K6SbPTe8 (Amm2)

K6SbPTe8 was built from Na6SbPTe8 (Amm2; itself made from Na3PSe4 by substitution) by replacing Na by K.

The geometry is from r2SCAN (VASP, 520 eV cutoff) under symmetry constraints. Single-point runs followed with the hybrid HSE06 (VASP). Values from PBE (VASP) and the machine-learned potential PET-OMat-S follow a separate relaxation.

Computing times, on virtual CPUs of a shared server
Method | k-points | One run
r2SCAN (VASP) | 2×4×4 | not given
r2SCAN (GPAW) | 2×4×4 | 17 min on 8 CPUs
PBE (VASP) | 2×4×4 | not given
HSE06 (VASP) | 1×2×2 | not given
PET-OMat-S | n/a | under 1 s on 1 CPU
One run is the wall time to compute the 16-atom cell from scratch, at fixed geometry with those k-points, plus any analysis of its bands, orbitals and charges, which differs between methods.

Spin-orbit coupling is left out of the properties listed below, though the crystal holds Te. The formation energy's elemental references include orthorhombic P.

Orthorhombic, Amm2 (No. 38), with a = 12.149 Å, b = 11.942 Å, c = 8.521 Å
K 2b (1/2, 0, 0.513), 8f (0.2470, 0.2549, 0.494), 2a (0, 0, 0.990)
P 2b (1/2, 0, 0.013)
Sb 2a (0, 0, 0.494)
Te 4c (0.3329, 0, 0.181), 4e (1/2, 0.3305, 0.344), 4c (0.1865, 0, 0.678), 4d (0, 0.1868, 0.305)

Sb has 4 Te at 2.75 to 2.76 Å.

At 0 K, PET-OMat-S finds a vibration that is very soft or unstable.

Band gap (eV): r2SCAN gives 0.55, HSE06 gives 1.05, PBE gives 0.32
Formation energy (eV/atom): r2SCAN gives −0.789, PBE gives −0.638, PET-OMat-S gives −0.644
Volume per atom (Å³): r2SCAN gives 38.63, PBE gives 39.83, PET-OMat-S gives 39.70
Harmonic-mean electron mass (m_e): r2SCAN gives 0.525, PBE gives 0.547
Harmonic-mean hole mass (m_e): r2SCAN gives 1.05, PBE gives 1.08

In r2SCAN the gap is direct; the valence edge is mainly Te p; the conduction edge is mainly Te p and Sb s.